Relaxed structures: UFeGa

In UFeGa, every Ga atom was replaced by Al or Sn. Each began in the structure of UFeGa, and the atoms and the lattice relaxed within its symmetry.

UFeGa (P-62m), spin-polarized, unstable to distortion according to a learned potential, relaxed in r2SCAN (VASP) (doubtful):
{"group": "P-62m", "cell": {"a": 6.557, "c": 4.124}, "sites": [["Fe", "1b", 0, 0, 0.5], ["Fe", "2c", "1/3", "2/3", 0], ["Ga", "3f", 0, 0.7655, 0], ["U", "3g", 0, 0.4291, 0.5]]}

UFeAl (P-62m), spin-polarized, relaxed in r2SCAN (VASP) (doubtful):
{"group": "P-62m", "cell": {"a": 6.551, "c": 4.151}, "sites": [["Al", "3f", 0, 0.767, 0], ["Fe", "1b", 0, 0, 0.5], ["Fe", "2c", "1/3", "2/3", 0], ["U", "3g", 0, 0.4264, 0.5]]}

UFeSn (P-62m), spin-polarized, relaxed in r2SCAN (VASP) (doubtful):
{"group": "P-62m", "cell": {"a": 7.169, "c": 4.078}, "sites": [["Fe", "1b", 0, 0, 0.5], ["Fe", "2c", "1/3", "2/3", 0], ["Sn", "3f", 0, 0.7515, 0], ["U", "3g", 0, 0.4223, 0.5]]}
